NaLiCuPS4 (I-4)

NaLiCuPS4 was modelled from Na2CuPS4 (I-4) by replacing 50% of the Na by Li in an ordered pattern.

We optimised the atoms and lattice with plane-wave HSE06 in our DFT code, keeping the symmetry. For comparison we relaxed it with r2SCAN (our DFT code) and the machine-learned potential PET-OMAD-S+D3(BJ).

Computing times, on virtual CPUs of a shared AMD EPYC server
Method | k-points | One run
HSE06 (our DFT code) | 5×5×5 | 66 s on 2 CPUs
r2SCAN (our DFT code) | 5×5×5 | 29 s on 1 CPU
MS2 (GPAW) | 5×5×5 | not given
TASK (VASP) | 5×5×5 | not given
HSEsol (our DFT code) | 3×3×3 | 41 s on 1 CPU
HSE06+BSE (VASP) | 6×6×6 | not given
PET-OMAD-S+D3(BJ) | n/a | under 1 s on 1 CPU
One run is the wall time to compute the 8-atom cell from scratch, at fixed geometry with those k-points, plus any analysis of its bands, orbitals and charges, which differs between methods. Semilocal runs correct the energies, forces and stresses of HSEsol (our DFT code) for a coarse k-mesh, and a single run's time leaves them out. The time of a method with +BSE in its name includes its semilocal bands and screening, but not the run whose gap it borrows.

The formation energy's elemental references include orthorhombic P and the S8 molecule.

data_NaLiCuPS4
_symmetry_space_group_name_H-M 'I-4'
_symmetry_Int_Tables_number 82
_cell_length_a 5.999
_cell_length_b 5.999
_cell_length_c 8.825
_cell_angle_alpha 90
_cell_angle_beta 90
_cell_angle_gamma 90
loop_
_atom_site_label
_atom_site_fract_x
_atom_site_fract_y
_atom_site_fract_z
Li1 0 0 0
Na1 0.5 0 0.25
P1 0 0.5 0.25
S1 0.2061 0.31 0.1171
Cu1 0 0 0.5

Na has 4 S at 2.82 Å; Li has 4 S at 2.46 Å; Cu has 4 S at 2.34 Å.

Property | HSE06 | r2SCAN | PET-OMAD-S+D3(BJ)
Band gap (eV) | 3.29 | 2.27 | n/a
Formation energy (eV/atom) | −0.824 | −0.859 | −0.820
Volume per atom (Å³) | 19.85 | 19.59 | 17.97
Bulk modulus (GPa) | n/a | n/a | 44
Harmonic-mean electron mass (m_e) | n/a | 1.397 | n/a
Shear modulus (GPa) | n/a | n/a | 17

In HSE06 the gap is indirect. The hybrid HSEsol in our DFT code disagrees on the harmonic-mean electron mass, giving 1.044 m_e. Excitons were added by the Bethe-Salpeter equation (HSE06+BSE, in VASP), on r2SCAN bands moved rigidly to the gap of HSE06. In tests, such excitons' binding energies lay 10 to 90% above those of published calculations. The ions are held still. In a polar crystal their screening weakens the real binding, at times severalfold if it is well under 1 eV. The equation's k-mesh and limited bands can put its refractive index 5% off, or 10% near the absorption edge. HSE06's gap is often 1 to 3 eV too narrow in a wide-gap crystal, and about 1 eV in a thin film, which puts the excitons too low by as much, and an index up to 15% too high. In HSE06+BSE, the lowest direct exciton's binding energy is 0.55 eV, the lowest bright exciton's energy is 2.98 eV and the mean refractive index at 589 nm is 2.45. The binding energy counts from the smallest direct gap, and that exciton is dark or weak.

At 0 K, HSE06 finds no imaginary vibration at the zone centre.